Relaxed structures: Hf2TiNiSi8

Biaxial strain was applied to Hf2TiNiSi8 in the (001) plane. Positive strain is tensile. Indices refer to the conventional cell of the ordered crystal (Pm). The atoms and the rest of the lattice relaxed, so that the only stress is the imposed one.

Hf2TiNiSi8 (Pm), +1.5% biaxial strain in the (001) plane, relaxed in PBEsol (VASP):
{"group": "Pm", "cell": {"a": 7.063, "b": 3.618, "c": 7.466, "beta": 108.06}, "sites": [["Hf", "1a", 0.4451, 0, 0.8097], ["Hf", "1b", 0.5343, 0.5, 0.2209], ["Ni", "1a", 0.9894, 0, 0.7105], ["Si", "1a", 0.137, 0, 0.4828], ["Si", "1a", 0.2357, 0, 0.1033], ["Si", "1a", 0.6431, 0, 0.526], ["Si", "1a", 0.7746, 0, 0.1234], ["Si", "1b", 0.1648, 0.5, 0.8755], ["Si", "1b", 0.3837, 0.5, 0.5136], ["Si", "1b", 0.7574, 0.5, 0.9071], ["Si", "1b", 0.8885, 0.5, 0.5027], ["Ti", "1b", 0.0465, 0.5, 0.2244]]}

Hf2TiNiSi8 (Pm), +3% biaxial strain in the (001) plane, relaxed in PBEsol (VASP):
{"group": "Pm", "cell": {"a": 7.168, "b": 3.671, "c": 7.373, "beta": 108.7}, "sites": [["Hf", "1a", 0.4416, 0, 0.8104], ["Hf", "1b", 0.5348, 0.5, 0.2222], ["Ni", "1a", 0.9997, 0, 0.7125], ["Si", "1a", 0.1376, 0, 0.4779], ["Si", "1a", 0.2351, 0, 0.1001], ["Si", "1a", 0.6482, 0, 0.5335], ["Si", "1a", 0.7727, 0, 0.1259], ["Si", "1b", 0.1698, 0.5, 0.8725], ["Si", "1b", 0.3822, 0.5, 0.5128], ["Si", "1b", 0.7434, 0.5, 0.9076], ["Si", "1b", 0.8909, 0.5, 0.5065], ["Ti", "1b", 0.044, 0.5, 0.2181]]}

Hf2TiNiSi8 (Pm), +4.5% biaxial strain in the (001) plane, relaxed in PBEsol (VASP):
{"group": "Pm", "cell": {"a": 7.261, "b": 3.725, "c": 7.272, "beta": 109.12}, "sites": [["Hf", "1a", 0.8106, 0, 0.4387], ["Hf", "1b", 0.2235, 0.5, 0.5364], ["Ni", "1a", 0.7164, 0, 0.0074], ["Si", "1a", 0.101, 0, 0.2373], ["Si", "1a", 0.1258, 0, 0.771], ["Si", "1a", 0.4737, 0, 0.137], ["Si", "1a", 0.54, 0, 0.6525], ["Si", "1b", 0.5111, 0.5, 0.8922], ["Si", "1b", 0.5114, 0.5, 0.3789], ["Si", "1b", 0.8718, 0.5, 0.1747], ["Si", "1b", 0.9035, 0.5, 0.733], ["Ti", "1b", 0.2113, 0.5, 0.0409]]}

Hf2TiNiSi8 (Pm), +4.5% biaxial strain in the (001) plane, other dimensions held, relaxed in PBEsol (VASP):
{"group": "Pm", "cell": {"a": 7.272, "b": 3.725, "c": 7.565, "beta": 107.88}, "sites": [["Hf", "1a", 0.4413, 0, 0.8078], ["Hf", "1b", 0.5361, 0.5, 0.2256], ["Ni", "1a", 0.0018, 0, 0.7065], ["Si", "1a", 0.1404, 0, 0.4781], ["Si", "1a", 0.2353, 0, 0.0964], ["Si", "1a", 0.6495, 0, 0.5331], ["Si", "1a", 0.7704, 0, 0.1269], ["Si", "1b", 0.1677, 0.5, 0.8702], ["Si", "1b", 0.3823, 0.5, 0.5119], ["Si", "1b", 0.74, 0.5, 0.9172], ["Si", "1b", 0.8916, 0.5, 0.5068], ["Ti", "1b", 0.0436, 0.5, 0.2196]]}
